Relaxed structures: ZrC

Films of ZrC with (001) faces were cut to different thicknesses. Each has the bulk's composition, and bare surfaces. The in-plane lattice was held at the bulk's, and all atoms relaxed.

The (001) surface of ZrC (Fm-3m), 7.1 Å film, relaxed in PBE (Quantum ESPRESSO):
6
Lattice="3.33 0 0 0 3.33 0 0 0 17.7104" pbc="T T F"
C 0 0 6.527
Zr 1.665 1.665 6.592
Zr 0 0 8.855
C 1.665 1.665 8.855
Zr 1.665 1.665 11.118
C 0 0 11.183

The (001) surface of ZrC (Fm-3m), 11.8 Å film, relaxed in PBE (Quantum ESPRESSO):
10
Lattice="3.33 0 0 0 3.33 0 0 0 22.4208" pbc="T T F"
C 0 0 6.509
Zr 1.665 1.665 6.587
C 1.665 1.665 8.836
Zr 0 0 8.874
C 0 0 11.21
Zr 1.665 1.665 11.21
Zr 0 0 13.547
C 1.665 1.665 13.585
Zr 1.665 1.665 15.834
C 0 0 15.912

The (001) surface of ZrC (Fm-3m), 14.1 Å film, relaxed in PBE (Quantum ESPRESSO):
12
Lattice="3.33 0 0 0 3.33 0 0 0 24.7761" pbc="T T F"
C 0 0 6.505
Zr 1.665 1.665 6.591
C 1.665 1.665 8.836
Zr 0 0 8.879
C 0 0 11.199
Zr 1.665 1.665 11.214
Zr 0 0 13.562
C 1.665 1.665 13.577
C 0 0 15.94
Zr 1.665 1.665 15.897
Zr 0 0 18.185
C 1.665 1.665 18.271
